Relaxed structures: Ti3SnC

In Ti3SnC, one Ti atom in 18 (site 2 of 2) was replaced by V, Ta or W. All runs used one cell of 30 atoms, in which the atoms and the lattice relaxed.

Ti3SnC (C2/m), relaxed in r2SCAN:
{"group": "C2/m", "cell": {"a": 8.388, "b": 8.387, "c": 4.306, "beta": 90.06}, "sites": [["C", "4f", 0.25, 0.25, 0.5], ["Sn", "2a", 0, 0, 0], ["Sn", "2b", 0, 0.5, 0], ["Ti", "4e", 0.25, 0.25, 0], ["Ti", "4h", 0, 0.2251, 0.5], ["Ti", "4i", 0.2251, 0.5, 0.5003]]}

Ti3SnC (C2/m), relaxed in PBEsol:
{"group": "C2/m", "cell": {"a": 8.348, "b": 8.354, "c": 4.24, "beta": 90.0}, "sites": [["C", "4f", 0.25, 0.25, 0.5], ["Sn", "2a", 0, 0, 0], ["Sn", "2b", 0, 0.5, 0], ["Ti", "4e", 0.25, 0.25, 0], ["Ti", "4h", 0, 0.2714, 0.5], ["Ti", "4i", 0.2284, 0, 0.5001]]}

Ti3SnC (started in C2/m), relaxed in HSE06:
{"group": "Cmmm", "cell": {"a": 8.261, "b": 8.264, "c": 4.373}, "sites": [["C", "4f", 0.25, 0.25, 0.5], ["Sn", "2a", 0, 0, 0], ["Sn", "2b", 0, 0.5, 0], ["Ti", "4e", 0.25, 0.25, 0], ["Ti", "4h", 0.2246, 0, 0.5], ["Ti", "4j", 0, 0.2754, 0.5]]}

V substituting for Ti (site 2 of 2) in Ti3SnC (C2/m), 1 in 18, relaxed in r2SCAN:
30
Lattice="5.8986 0.0414 4.3472 0.0414 5.8986 4.3472 -5.9143 -5.9143 4.3112" pbc="T T T"
Ti -1.63 -1.329 2.145
C 0.007 0.006 2.166
Ti 1.61 1.372 2.185
Sn -0.022 -2.95 4.342
Ti -3.019 -2.897 4.328
Ti -0.052 0.049 4.331
Sn 2.96 0.032 4.329
Sn 0.029 2.958 4.328
Ti 1.313 -1.616 6.445
Ti -1.344 -4.272 6.513
C -2.967 -2.922 6.494
V -4.549 -1.621 6.479
Ti -1.675 -1.273 6.503
C 0.008 0.009 6.501
Ti 1.641 1.34 6.492
Ti 4.565 1.637 6.459
C 2.976 2.977 6.513
Ti 4.342 4.58 6.533
Ti -1.298 1.631 6.552
Ti 1.362 4.29 6.57
Ti -3.008 -2.854 8.657
Sn 0.003 -2.926 8.665
Ti -5.783 -0.08 8.657
Sn -2.885 0.043 8.7
Ti 0.073 -0.049 8.675
Sn 2.957 0.028 8.655
Ti 3.019 2.918 8.678
C 0.048 0.003 10.841
Ti 1.697 1.295 10.85
C 2.979 2.978 10.848

V substituting for Ti (site 2 of 2) in Ti3SnC (C2/m), 1 in 18, relaxed in PBEsol:
30
Lattice="5.8845 0.0421 4.2573 0.0421 5.8845 4.2573 -5.91 -5.91 4.2345" pbc="T T T"
Ti -1.603 -1.356 2.095
C 0.004 0.003 2.123
Ti 1.581 1.392 2.147
Ti -3.01 -2.901 4.247
Sn 2.948 0.026 4.241
Ti -0.08 0.063 4.245
Sn 0.031 2.952 4.242
Sn -0.029 -2.951 4.262
Ti 1.33 -1.591 6.29
Ti 4.524 1.603 6.298
Ti -1.366 -4.287 6.401
C -2.968 -2.925 6.369
V -4.522 -1.601 6.353
Ti -1.652 -1.298 6.379
C 0.004 0.004 6.373
Ti 1.607 1.361 6.352
Ti -1.323 1.598 6.429
C 2.966 2.967 6.38
Ti 4.356 4.544 6.405
Ti 1.387 4.308 6.475
Sn 0 -2.921 8.493
Ti -3.013 -2.845 8.491
Ti -5.766 -0.092 8.491
Sn -2.887 0.034 8.534
Ti 0.062 -0.047 8.504
Sn 2.934 0.013 8.48
Ti 3.026 2.883 8.503
C 0.038 -0.004 10.626
Ti 1.665 1.311 10.636
C 2.967 2.967 10.631

V substituting for Ti (site 2 of 2) in Ti3SnC (C2/m), 1 in 18, relaxed in HSE06:
30
Lattice="5.8181 0.0287 4.3872 0.0287 5.8181 4.3872 -5.8409 -5.8409 4.3774" pbc="T T T"
C -2.922 -2.922 2.191
Ti -1.615 -1.305 2.191
C 0.005 0.005 2.189
Ti -2.968 -2.88 4.388
Sn -0.018 -2.912 4.39
Ti -0.013 0.01 4.383
Sn 2.92 0.025 4.376
Sn 0.015 2.91 4.37
Ti -4.244 -4.502 6.568
Ti -1.324 -4.218 6.579
C -2.94 -2.89 6.574
V -4.514 -1.619 6.568
Ti 1.279 -1.616 6.567
Ti -1.667 -1.261 6.578
C 0.001 0.002 6.578
Ti 1.618 1.309 6.578
Ti -1.282 1.613 6.596
Ti 4.514 1.619 6.556
C 2.928 2.928 6.577
Ti 1.314 4.208 6.587
Ti -2.968 -2.867 8.758
Sn -0.011 -2.906 8.775
Ti -5.762 -0.073 8.758
Sn -2.877 0.017 8.789
Ti 0.043 -0.044 8.776
Sn 2.918 0.023 8.757
Ti 2.934 2.91 8.77
Ti -1.578 -1.321 10.955
C 0.033 -0.016 10.961
Ti 1.662 1.257 10.965

Ta substituting for Ti (site 2 of 2) in Ti3SnC (C2/m), 1 in 18, relaxed in r2SCAN:
30
Lattice="5.9063 -0.0041 4.3666 -0.0041 5.9063 4.3666 -5.899 -5.899 4.3622" pbc="T T T"
Ti -1.632 -1.311 2.181
C 0.002 0.012 2.191
Ti 1.645 1.305 2.19
Ti -2.994 -2.93 4.353
Ti -0.026 0.015 4.366
Sn 2.957 0.002 4.376
Sn -0.007 2.948 4.403
Ti 2.908 2.996 4.375
Ti 0.04 5.863 4.375
Ti -1.305 -4.26 6.547
C -2.913 -2.977 6.543
Ta -4.6 -1.645 6.542
Ti 1.313 -1.642 6.505
Ti -1.659 -1.287 6.542
C 0.006 0.007 6.541
Ti 1.641 1.319 6.547
Ti 4.623 1.668 6.526
Ti -1.32 1.635 6.574
C 2.963 2.954 6.558
Ti 1.31 4.265 6.592
Ti 4.256 4.596 6.557
Sn -0.001 -2.957 8.692
Sn -2.937 0.018 8.73
Ti 0.021 -0.043 8.72
Sn 2.95 -0.005 8.72
Sn -0.009 2.946 8.73
Ti 2.966 2.925 8.733
C -0.026 0.038 10.91
Ti 1.664 1.292 10.909
C 2.958 2.957 10.908

Ta substituting for Ti (site 2 of 2) in Ti3SnC (C2/m), 1 in 18, relaxed in PBEsol:
30
Lattice="5.8964 -0.0085 4.2732 -0.0085 5.8964 4.2732 -5.8895 -5.8895 4.2754" pbc="T T T"
Ti -1.61 -1.331 2.135
C 0 0.007 2.143
Ti 1.617 1.324 2.15
Ti -2.978 -2.94 4.266
Ti -0.037 0.03 4.275
Sn 2.948 -0.004 4.285
Sn -0.005 2.947 4.312
Ti 2.911 2.989 4.281
Ti 0.036 5.864 4.281
Ti -1.322 -4.275 6.418
C -2.91 -2.977 6.409
Ta -4.576 -1.623 6.403
Ti 1.332 -1.62 6.355
Ti -1.639 -1.307 6.402
C 0.001 0.001 6.407
Ti 1.613 1.334 6.409
Ti -1.339 1.613 6.435
Ti 4.591 1.639 6.378
C 2.951 2.944 6.416
Ti 4.268 4.561 6.423
Ti 1.33 4.282 6.476
Sn 0.001 -2.952 8.507
Ti 0.004 -0.034 8.539
Sn 2.936 -0.016 8.532
Sn -0.014 2.939 8.549
Ti 2.974 2.907 8.548
Sn -2.941 0.011 8.553
C -0.033 0.034 10.683
Ti 1.637 1.305 10.675
C 2.945 2.945 10.68

Ta substituting for Ti (site 2 of 2) in Ti3SnC (C2/m), 1 in 18, relaxed in HSE06:
30
Lattice="5.8376 -0.0069 4.4031 -0.0069 5.8376 4.4031 -5.8354 -5.8354 4.4094" pbc="T T T"
C -2.907 -2.91 2.201
Ti -1.614 -1.293 2.207
C 0.005 0.015 2.21
Ti 1.637 1.278 2.201
Ti -2.962 -2.9 4.4
Ti -0.007 -0.012 4.407
Sn 2.923 0.001 4.419
Sn -0.019 2.903 4.439
Ti 2.867 2.945 4.408
Ti 0.023 5.789 4.408
Ti -1.286 -4.208 6.606
C -2.878 -2.949 6.606
Ta -4.558 -1.636 6.61
Ti 1.291 -1.631 6.594
Ti -1.64 -1.275 6.607
C 0.005 0.009 6.604
Ti 1.623 1.301 6.61
Ti -1.306 1.616 6.628
Ti 4.565 1.643 6.586
C 2.93 2.92 6.614
Ti 1.28 4.202 6.622
Ti 4.193 4.553 6.604
Sn -0.01 -2.932 8.779
Sn -2.913 0.01 8.803
Ti 0.016 -0.047 8.803
Sn 2.919 -0.003 8.804
Sn -0.009 2.913 8.807
Ti 2.903 2.908 8.811
C -0.033 0.038 11.009
Ti 1.64 1.276 11.01

W substituting for Ti (site 2 of 2) in Ti3SnC (C2/m), 1 in 18, relaxed in r2SCAN:
30
Lattice="5.9237 0.0436 4.3503 0.0436 5.9237 4.3503 -5.9275 -5.9275 4.295" pbc="T T T"
Ti -1.634 -1.333 2.129
C 0.011 0.014 2.166
Ti 1.62 1.378 2.196
Ti -3.052 -2.875 4.314
Sn 2.966 0.026 4.335
Ti -0.086 0.069 4.327
Sn 0.017 2.957 4.356
Ti 1.323 -1.617 6.41
Ti 4.576 1.636 6.425
Ti -1.327 -4.268 6.512
C -2.912 -2.963 6.484
W -4.55 -1.61 6.465
Ti -1.704 -1.234 6.496
C 0.012 0.016 6.493
Ti 1.651 1.35 6.48
C 2.998 2.994 6.517
Ti 4.362 4.603 6.546
Ti -1.305 1.635 6.578
Ti 1.381 4.321 6.597
Sn 0.007 -2.933 8.638
Ti -3.051 -2.806 8.649
Ti -5.746 -0.111 8.649
Sn 2.974 0.034 8.623
Ti 0.108 -0.068 8.664
Sn -2.863 0.077 8.707
Ti 3.053 2.898 8.677
Sn 0.028 2.968 8.68
C 0.021 0.072 10.834
Ti 1.75 1.28 10.846
C 3 2.996 10.843

W substituting for Ti (site 2 of 2) in Ti3SnC (C2/m), 1 in 18, relaxed in PBEsol:
30
Lattice="5.8934 0.0347 4.2741 0.0347 5.8934 4.2741 -5.9095 -5.9095 4.2487" pbc="T T T"
Ti -1.614 -1.346 2.096
C 0.005 0.008 2.134
Ti 1.594 1.38 2.163
Ti -3.031 -2.884 4.255
Sn 2.947 0.018 4.262
Ti -0.099 0.067 4.26
Sn 0.014 2.944 4.285
Ti 1.325 -1.604 6.295
Ti 4.541 1.611 6.308
Ti -1.344 -4.273 6.427
C -2.915 -2.963 6.393
W -4.531 -1.602 6.378
Ti -1.683 -1.261 6.402
C 0.003 0.005 6.394
Ti 1.618 1.35 6.37
C 2.972 2.969 6.408
Ti 4.344 4.558 6.437
Ti -1.323 1.606 6.468
Ti 1.376 4.306 6.515
Sn -0.001 -2.93 8.505
Ti -3.038 -2.816 8.529
Ti -5.745 -0.108 8.529
Ti 0.08 -0.066 8.529
Sn 2.942 0.013 8.489
Sn 0.009 2.938 8.547
Ti 3.031 2.865 8.535
Sn -2.873 0.057 8.579
C 0.001 0.05 10.667
Ti 1.703 1.281 10.676
C 2.969 2.967 10.668

W substituting for Ti (site 2 of 2) in Ti3SnC (C2/m), 1 in 18, relaxed in HSE06:
30
Lattice="5.8234 0.0098 4.4027 0.0098 5.8234 4.4027 -5.8326 -5.8326 4.3994" pbc="T T T"
Ti -1.616 -1.297 2.199
C 0.007 0.013 2.203
Ti -2.986 -2.86 4.4
Ti -0.027 0.007 4.401
Sn 2.922 0.015 4.411
Sn -0.012 2.894 4.42
Ti 2.826 2.998 4.402
Ti 0.091 5.733 4.402
Ti -4.21 -4.527 6.602
Ti -1.289 -4.195 6.61
C -2.884 -2.933 6.601
W -4.539 -1.632 6.597
Ti 1.269 -1.638 6.581
Ti -1.698 -1.23 6.604
C -0.002 0 6.601
Ti 1.62 1.301 6.601
Ti -1.289 1.618 6.637
Ti 4.542 1.635 6.561
C -2.906 2.905 6.601
C 2.929 2.924 6.605
Ti 1.287 4.194 6.626
Sn -0.014 -2.921 8.788
Ti 0.056 -0.07 8.803
Sn -2.868 0.039 8.827
Sn 2.923 0.016 8.771
Sn -0.002 2.905 8.802
Ti 2.923 2.889 8.803
Ti -1.611 -1.294 11.005
C -0.017 0.033 11.004
Ti 1.687 1.218 11.007
